Relaxed structures: TiVTe4

Sheets with different numbers of (001) layers were taken from layered TiVTe4, stacked as in the bulk. Indices refer to the conventional cell of the ordered crystal (P2/m). On the hexagonal axes of the simpler crystal in which Ti and V aren't told apart, (001) is of the type {0001}. Each sheet stands free in vacuum, and its atoms and in-plane lattice relaxed.

TiVTe4 (P2/m), spin-polarized, relaxed in r2SCAN+D3(BJ) (our DFT code):
{"group": "P2/m", "cell": {"a": 6.491, "b": 3.709, "c": 6.548, "beta": 90.25}, "sites": [["Te", "2m", 0.3355, 0, 0.7433], ["Te", "2n", 0.1685, 0.5, 0.2602], ["Ti", "1a", 0, 0, 0], ["V", "1e", 0.5, 0.5, 0]]}

A sheet of TiVTe4 (P2/m), 1 layer, spin-polarized, relaxed in PBE+D3(BJ) (VASP):
6
Lattice="6.2203 0 0 0 3.6252 0 0 0 16.4612" pbc="T T F"
Te 4.115 0 6.483
Te 1.046 1.813 6.451
Ti 0 0 8.231
V 3.11 1.813 8.231
Te 2.106 0 9.978
Te 5.174 1.813 10.01

A sheet of TiVTe4 (P2/m), 1 layer, spin-polarized, relaxed in rVV10 (our DFT code):
6
Lattice="6.4537 0 0 0 3.7365 0 0 0 16.4612" pbc="T T F"
Te 4.274 0 6.497
Te 1.084 1.868 6.47
Ti 0 0 8.231
V 3.227 1.868 8.231
Te 2.18 0 9.965
Te 5.369 1.868 9.991

A sheet of TiVTe4 (P2/m), 2 layers, spin-polarized, relaxed in PBE+D3(BJ) (VASP):
12
Lattice="6.2782 0 0 0 3.6215 0 0 0 22.8074" pbc="T T F"
Te 4.154 0 6.444
Te 1.068 1.811 6.414
Ti 6.275 0 8.185
V 3.143 1.811 8.2
Te 2.121 0 9.901
Te 5.219 1.811 9.935
Te 4.181 0 12.906
Te 1.083 1.811 12.873
Ti 0.027 0 14.622
V 3.159 1.811 14.607
Te 2.148 0 16.364
Te 5.234 1.811 16.394

A sheet of TiVTe4 (P2/m), 2 layers, spin-polarized, relaxed in rVV10 (our DFT code):
12
Lattice="6.4995 0 0 0 3.7436 0 0 0 22.8074" pbc="T T F"
Te 4.297 0 6.317
Te 1.093 1.872 6.291
Ti 6.489 0 8.044
V 3.247 1.872 8.06
Te 2.187 0 9.761
Te 5.402 1.872 9.79
Te 4.337 0 13.047
Te 1.123 1.872 13.018
V 3.277 1.872 14.748
Ti 0.035 0 14.763
Te 2.227 0 16.49
Te 5.432 1.872 16.516

A sheet of TiVTe4 (P2/m), 2 layers, spin-polarized, relaxed in r2SCAN+D3(BJ) (our DFT code) (doubtful):
12
Lattice="6.4359 0 0 0 3.6816 0 0 0 22.8074" pbc="T T F"
Te 4.265 0 6.338
Te 1.074 1.841 6.311
Ti 6.434 0 8.052
V 3.214 1.841 8.06
Te 2.164 0 9.754
Te 5.36 1.841 9.775
Te 1.101 1.841 13.032
Te 4.296 0 13.053
V 3.246 1.841 14.747
Ti 0.026 0 14.756
Te 2.195 0 16.469
Te 5.387 1.841 16.497
